Computed properties of Al5AsSb4 (Cm)

This crystal was modelled from Ga5AsSb4 (Cm; itself made from GaSb by substitution) by replacing Ga by Al.

Method
We optimised the atoms and lattice with plane-wave r2SCAN in VASP, keeping the symmetry. For comparison we relaxed it with PBEsol (VASP), the machine-learned potential PET-OMAD-S and LAK (VASP).

Computing times, on virtual CPUs of a shared server
Method | k-points | One run
r2SCAN (VASP) | 6×6×6 | not given
r2SCAN (GPAW) | 6×6×6 | 23 min on 8 CPUs
PBEsol (VASP) | 6×6×6 | not given
LAK (VASP) | 6×6×6 | not given
PET-OMAD-S | n/a | under 1 s on 1 CPU
One run is the wall time to compute the 10-atom cell from scratch, at fixed geometry with those k-points, plus any analysis of its bands, orbitals and charges, which differs between methods.

Properties
Band gap (eV): r2SCAN gives 1.35, PBEsol gives 0.98, LAK gives 1.54
Formation energy (eV/atom): r2SCAN gives −0.315, PBEsol gives −0.162, PET-OMAD-S gives −0.169, LAK gives −0.294
Volume per atom (Å³): r2SCAN gives 28.10, PBEsol gives 27.95, PET-OMAD-S gives 27.77, LAK gives 29.20
Bulk modulus (GPa): PET-OMAD-S gives 54
Harmonic-mean electron mass (m_e): r2SCAN gives 0.328, PBEsol gives 0.314
Harmonic-mean hole mass (m_e): r2SCAN gives 0.22, PBEsol gives 0.19

In r2SCAN the gap is indirect; the valence edge is mainly Sb p.

Stability
At 0 K, PET-OMAD-S finds no imaginary vibration in a supercell of 80 atoms.

Structure
Monoclinic, Cm (No. 8), with a = 14.254 Å, b = 4.304 Å, c = 10.532 Å, β = 119.6°
Al 2a (0.9975, 0, 0.9966), 2a (0.1973, 0, 0.8021), 2a (0.3903, 0, 0.5827), 2a (0.6121, 0, 0.4020), 2a (0.8028, 0, 0.2169)
As 2a (0.8014, 0, 0.4513)
Sb 2a (0.3962, 0, 0.8405), 2a (0.5965, 0, 0.6454), 2a (0.0031, 0, 0.2534), 2a (0.2026, 0, 0.0590)